Relaxed structures: Cu2SnTe3

Biaxial strain was applied to Cu2SnTe3 in the (010) plane. Positive strain is tensile. The atoms and the rest of the lattice relaxed, so that the only stress is the imposed one.

Cu2SnTe3 (Imm2), relaxed in r2SCAN (our DFT code):
{"group": "Imm2", "cell": {"a": 4.362, "b": 12.986, "c": 6.081}, "sites": [["Cu", "4d", 0, 0.3297, 0.9993], ["Sn", "2a", 0, 0, 0.973], ["Te", "2b", 0, 0.5, 0.7785], ["Te", "4d", 0, 0.1796, 0.7223]]}

Cu2SnTe3 (Imm2), relaxed in PBEsol (our DFT code):
{"group": "Imm2", "cell": {"a": 4.325, "b": 12.881, "c": 6.023}, "sites": [["Cu", "4d", 0, 0.3298, 0.0007], ["Sn", "2a", 0, 0, 0.0268], ["Te", "2b", 0, 0.5, 0.2171], ["Te", "4d", 0, 0.1814, 0.28]]}

Cu2SnTe3 (Imm2), relaxed in r2SCAN+SOC (our DFT code):
{"group": "Imm2", "cell": {"a": 4.367, "b": 12.989, "c": 6.083}, "sites": [["Cu", "4d", 0, 0.3297, 0.0006], ["Sn", "2a", 0, 0, 0.0269], ["Te", "2b", 0, 0.5, 0.2212], ["Te", "4d", 0, 0.1799, 0.278]]}

Cu2SnTe3 (Imm2), relaxed in HISS (our DFT code):
{"group": "Imm2", "cell": {"a": 4.353, "b": 12.971, "c": 6.095}, "sites": [["Cu", "4d", 0, 0.3302, 0.9994], ["Sn", "2a", 0, 0, 0.029], ["Te", "2b", 0, 0.5, 0.2339], ["Te", "4d", 0, 0.1763, 0.2718]]}

Cu2SnTe3 (Imm2), relaxed in HSE06 (our DFT code):
{"group": "Imm2", "cell": {"a": 4.376, "b": 13.022, "c": 6.107}, "sites": [["Cu", "4d", 0, 0.3301, 0.9993], ["Sn", "2a", 0, 0, 0.0289], ["Te", "2b", 0, 0.5, 0.2307], ["Te", "4d", 0, 0.1772, 0.2735]]}

Cu2SnTe3 (Imm2), relaxed in optB88-vdW (CP2K):
{"group": "Imm2", "cell": {"a": 4.455, "b": 13.26, "c": 6.201}, "sites": [["Cu", "4d", 0, 0.3303, 0.9999], ["Sn", "2a", 0, 0, 0.0272], ["Te", "2b", 0, 0.5, 0.2198], ["Te", "4d", 0, 0.1811, 0.2793]]}

Cu2SnTe3 (Imm2), +0.5% biaxial strain in the (010) plane, relaxed in r2SCAN (our DFT code):
{"group": "Imm2", "cell": {"a": 4.384, "b": 12.94, "c": 6.112}, "sites": [["Cu", "4d", 0, 0.3295, 0.9999], ["Sn", "2a", 0, 0, 0.0263], ["Te", "2b", 0, 0.5, 0.2225], ["Te", "4d", 0, 0.1797, 0.2783]]}

Cu2SnTe3 (Imm2), +0.5% biaxial strain in the (010) plane, relaxed in PBEsol (our DFT code):
{"group": "Imm2", "cell": {"a": 4.347, "b": 12.828, "c": 6.053}, "sites": [["Cu", "4d", 0, 0.3297, 0.9996], ["Sn", "2a", 0, 0, 0.0262], ["Te", "2b", 0, 0.5, 0.2183], ["Te", "4d", 0, 0.1815, 0.2808]]}

Cu2SnTe3 (Imm2), +0.5% biaxial strain in the (010) plane, relaxed in r2SCAN+SOC (our DFT code):
{"group": "Imm2", "cell": {"a": 4.389, "b": 12.942, "c": 6.114}, "sites": [["Cu", "4d", 0, 0.3296, 0.9998], ["Sn", "2a", 0, 0, 0.0262], ["Te", "2b", 0, 0.5, 0.2223], ["Te", "4d", 0, 0.1799, 0.2787]]}

Cu2SnTe3 (Imm2), +0.5% biaxial strain in the (010) plane, relaxed in HISS (our DFT code):
{"group": "Imm2", "cell": {"a": 4.376, "b": 12.929, "c": 6.126}, "sites": [["Cu", "4d", 0, 0.3301, 0.0016], ["Sn", "2a", 0, 0, 0.9714], ["Te", "2b", 0, 0.5, 0.7646], ["Te", "4d", 0, 0.1763, 0.7277]]}

Cu2SnTe3 (Imm2), +0.5% biaxial strain in the (010) plane, relaxed in HSE06 (our DFT code):
{"group": "Imm2", "cell": {"a": 4.398, "b": 12.978, "c": 6.139}, "sites": [["Cu", "4d", 0, 0.3299, 0.9984], ["Sn", "2a", 0, 0, 0.0285], ["Te", "2b", 0, 0.5, 0.2321], ["Te", "4d", 0, 0.1773, 0.274]]}

Cu2SnTe3 (Imm2), +0.5% biaxial strain in the (010) plane, relaxed in optB88-vdW (CP2K):
{"group": "Imm2", "cell": {"a": 4.476, "b": 13.204, "c": 6.235}, "sites": [["Cu", "4d", 0, 0.33, 0.001], ["Sn", "2a", 0, 0, 0.9736], ["Te", "2b", 0, 0.5, 0.7792], ["Te", "4d", 0, 0.1812, 0.7199]]}

Cu2SnTe3 (Imm2), +1% biaxial strain in the (010) plane, relaxed in r2SCAN (our DFT code):
{"group": "Imm2", "cell": {"a": 4.406, "b": 12.895, "c": 6.142}, "sites": [["Cu", "4d", 0, 0.3294, 0.0008], ["Sn", "2a", 0, 0, 0.9744], ["Te", "2b", 0, 0.5, 0.7764], ["Te", "4d", 0, 0.1797, 0.7212]]}

Cu2SnTe3 (Imm2), +1% biaxial strain in the (010) plane, relaxed in PBEsol (our DFT code):
{"group": "Imm2", "cell": {"a": 4.368, "b": 12.778, "c": 6.083}, "sites": [["Cu", "4d", 0, 0.3294, 0.9989], ["Sn", "2a", 0, 0, 0.0253], ["Te", "2b", 0, 0.5, 0.2193], ["Te", "4d", 0, 0.1815, 0.2815]]}

Cu2SnTe3 (Imm2), +1% biaxial strain in the (010) plane, relaxed in r2SCAN+SOC (our DFT code):
{"group": "Imm2", "cell": {"a": 4.411, "b": 12.897, "c": 6.144}, "sites": [["Cu", "4d", 0, 0.3294, 0.999], ["Sn", "2a", 0, 0, 0.0254], ["Te", "2b", 0, 0.5, 0.2233], ["Te", "4d", 0, 0.1799, 0.2793]]}

Cu2SnTe3 (Imm2), +1% biaxial strain in the (010) plane, relaxed in HISS (our DFT code):
{"group": "Imm2", "cell": {"a": 4.398, "b": 12.889, "c": 6.156}, "sites": [["Cu", "4d", 0, 0.33, 0.9975], ["Sn", "2a", 0, 0, 0.0282], ["Te", "2b", 0, 0.5, 0.2368], ["Te", "4d", 0, 0.1764, 0.2727]]}

Cu2SnTe3 (Imm2), +1% biaxial strain in the (010) plane, relaxed in HSE06 (our DFT code):
{"group": "Imm2", "cell": {"a": 4.42, "b": 12.937, "c": 6.169}, "sites": [["Cu", "4d", 0, 0.3298, 0.9975], ["Sn", "2a", 0, 0, 0.028], ["Te", "2b", 0, 0.5, 0.2334], ["Te", "4d", 0, 0.1773, 0.2744]]}

Cu2SnTe3 (Imm2), +1% biaxial strain in the (010) plane, relaxed in optB88-vdW (CP2K):
{"group": "Imm2", "cell": {"a": 4.499, "b": 13.15, "c": 6.266}, "sites": [["Cu", "4d", 0, 0.3299, 0.002], ["Sn", "2a", 0, 0, 0.9742], ["Te", "2b", 0, 0.5, 0.7781], ["Te", "4d", 0, 0.1812, 0.7192]]}

Cu2SnTe3 (Imm2), +1.5% biaxial strain in the (010) plane, relaxed in r2SCAN (our DFT code):
{"group": "Imm2", "cell": {"a": 4.428, "b": 12.853, "c": 6.172}, "sites": [["Cu", "4d", 0, 0.3293, 0.0016], ["Sn", "2a", 0, 0, 0.9749], ["Te", "2b", 0, 0.5, 0.7752], ["Te", "4d", 0, 0.1798, 0.7207]]}

Cu2SnTe3 (Imm2), +1.5% biaxial strain in the (010) plane, relaxed in PBEsol (our DFT code):
{"group": "Imm2", "cell": {"a": 4.39, "b": 12.728, "c": 6.113}, "sites": [["Cu", "4d", 0, 0.3292, 0.9982], ["Sn", "2a", 0, 0, 0.0244], ["Te", "2b", 0, 0.5, 0.2202], ["Te", "4d", 0, 0.1814, 0.2821]]}

Cu2SnTe3 (Imm2), +1.5% biaxial strain in the (010) plane, relaxed in r2SCAN+SOC (our DFT code):
{"group": "Imm2", "cell": {"a": 4.432, "b": 12.853, "c": 6.174}, "sites": [["Cu", "4d", 0, 0.3293, 0.9984], ["Sn", "2a", 0, 0, 0.0247], ["Te", "2b", 0, 0.5, 0.2243], ["Te", "4d", 0, 0.18, 0.2798]]}

Cu2SnTe3 (Imm2), +1.5% biaxial strain in the (010) plane, relaxed in HISS (our DFT code):
{"group": "Imm2", "cell": {"a": 4.419, "b": 12.851, "c": 6.187}, "sites": [["Cu", "4d", 0, 0.3298, 0.9966], ["Sn", "2a", 0, 0, 0.0279], ["Te", "2b", 0, 0.5, 0.2382], ["Te", "4d", 0, 0.1765, 0.273]]}

Cu2SnTe3 (Imm2), +1.5% biaxial strain in the (010) plane, relaxed in HSE06 (our DFT code):
{"group": "Imm2", "cell": {"a": 4.442, "b": 12.897, "c": 6.2}, "sites": [["Cu", "4d", 0, 0.3297, 0.0033], ["Sn", "2a", 0, 0, 0.9724], ["Te", "2b", 0, 0.5, 0.7653], ["Te", "4d", 0, 0.1774, 0.7252]]}

Cu2SnTe3 (Imm2), +1.5% biaxial strain in the (010) plane, relaxed in optB88-vdW (CP2K):
{"group": "Imm2", "cell": {"a": 4.521, "b": 13.098, "c": 6.297}, "sites": [["Cu", "4d", 0, 0.3298, 0.9971], ["Sn", "2a", 0, 0, 0.0253], ["Te", "2b", 0, 0.5, 0.223], ["Te", "4d", 0, 0.1813, 0.2814]]}

Cu2SnTe3 (Imm2), +1.5% biaxial strain in the (010) plane, other dimensions held, relaxed in r2SCAN (our DFT code):
{"group": "Imm2", "cell": {"a": 4.428, "b": 12.985, "c": 6.172}, "sites": [["Cu", "4d", 0, 0.3294, 0.0004], ["Sn", "2a", 0, 0, 0.9743], ["Te", "2b", 0, 0.5, 0.7759], ["Te", "4d", 0, 0.1794, 0.7218]]}

Cu2SnTe3 (Imm2), +1.5% biaxial strain in the (010) plane, other dimensions held, relaxed in PBEsol (our DFT code):
{"group": "Imm2", "cell": {"a": 4.39, "b": 12.881, "c": 6.113}, "sites": [["Cu", "4d", 0, 0.3293, 0.9997], ["Sn", "2a", 0, 0, 0.0251], ["Te", "2b", 0, 0.5, 0.2191], ["Te", "4d", 0, 0.1811, 0.2809]]}

Cu2SnTe3 (Imm2), +1.5% biaxial strain in the (010) plane, other dimensions held, relaxed in r2SCAN+SOC (our DFT code):
{"group": "Imm2", "cell": {"a": 4.432, "b": 12.989, "c": 6.174}, "sites": [["Cu", "4d", 0, 0.3293, 0.9995], ["Sn", "2a", 0, 0, 0.0254], ["Te", "2b", 0, 0.5, 0.2235], ["Te", "4d", 0, 0.1796, 0.2787]]}

Cu2SnTe3 (Imm2), +1.5% biaxial strain in the (010) plane, other dimensions held, relaxed in HISS (our DFT code):
{"group": "Imm2", "cell": {"a": 4.419, "b": 12.969, "c": 6.187}, "sites": [["Cu", "4d", 0, 0.3298, 0.9975], ["Sn", "2a", 0, 0, 0.0285], ["Te", "2b", 0, 0.5, 0.2378], ["Te", "4d", 0, 0.176, 0.272]]}

Cu2SnTe3 (Imm2), +1.5% biaxial strain in the (010) plane, other dimensions held, relaxed in HSE06 (our DFT code):
{"group": "Imm2", "cell": {"a": 4.442, "b": 13.021, "c": 6.2}, "sites": [["Cu", "4d", 0, 0.3297, 0.0022], ["Sn", "2a", 0, 0, 0.9719], ["Te", "2b", 0, 0.5, 0.7658], ["Te", "4d", 0, 0.1769, 0.7262]]}

Cu2SnTe3 (Imm2), +1.5% biaxial strain in the (010) plane, other dimensions held, relaxed in optB88-vdW (CP2K):
{"group": "Imm2", "cell": {"a": 4.521, "b": 13.258, "c": 6.297}, "sites": [["Cu", "4d", 0, 0.3289, 0.9996], ["Sn", "2a", 0, 0, 0.0246], ["Te", "2b", 0, 0.5, 0.2204], ["Te", "4d", 0, 0.1807, 0.2805]]}
